SiCl2F3I (Cmce)

SiCl2F3I was derived from CCl2F3I (Cmce) by replacing C by Si.

Method
The geometry is from r2SCAN+D3(BJ) (our DFT code, 500 eV cutoff) under symmetry constraints. Single-point runs followed with G0W0@PBEsol (VASP).

Computing times, on virtual CPUs of a shared AMD EPYC server
Method | k-points | One run
r2SCAN+D3(BJ) (our DFT code) | 4×4×1 | 62 s on 2 CPUs
MS0 (VASP) | 4×4×1 | not given
r2SCAN+rVV10 (our DFT code) | 4×4×1 | 21 s on 2 CPUs
HSE06+D3 (VASP) | 3×3×1 | not given
Hartree-Fock (VASP) | 2×2×1 | not given
G0W0@PBEsol (VASP) | 2×2×1 | not given
One run is the wall time to compute the 28-atom cell from scratch, at fixed geometry with those k-points, plus any analysis of its bands, orbitals and charges, which differs between methods. Semilocal runs correct the energies, forces and stresses of HSE06+D3 (VASP) for a coarse k-mesh, and a single run's time leaves them out.

The G0W0@PBEsol k-mesh misses a band edge, which was reached by a step of 0.19 eV along the r2SCAN+D3(BJ) bands. Spin-orbit coupling is left out of the properties listed below, though the crystal holds I. The formation energy's elemental references include the I2 molecule.

Structure
{"space_group": "Cmce (No. 64)", "abc_angstrom": [6.538, 8.25, 23.4], "angles": [90, 90, 90], "sites": [["Si", "8f", 0, 0.297, 0.4318], ["F", "8f", 0, 0.1088, 0.4345], ["F", "16g", 0.3054, 0.3683, 0.0392], ["Cl", "8f", 0, 0.0966, 0.2966], ["Cl", "8f", 0, 0.1557, 0.1212], ["I", "8f", 0, 0.3834, 0.3301]]}

Stability
At 0 K, rVV10 in our DFT code finds a vibration that is very soft or unstable.

Properties
Property | Method and value
Band gap (eV) | r2SCAN+D3(BJ) gives 2.60, G0W0@PBEsol gives 4.93
Formation energy (eV/atom) | r2SCAN+D3(BJ) gives −1.993
Volume per atom (Å³) | r2SCAN+D3(BJ) gives 22.54
Harmonic-mean electron mass (m_e) | r2SCAN+D3(BJ) gives 1.745

In r2SCAN+D3(BJ) the gap is indirect; the valence edge is mainly Cl p and I p; the conduction edge is mainly I p and Cl p. Hartree-Fock typically makes a semiconductor's gap 5.9 eV too wide. Hartree-Fock in the program VASP disagrees on the band gap, giving 10.50 eV. Local-orbital LDA in the program SIESTA disagrees on the volume per atom, giving 19.22 Å³.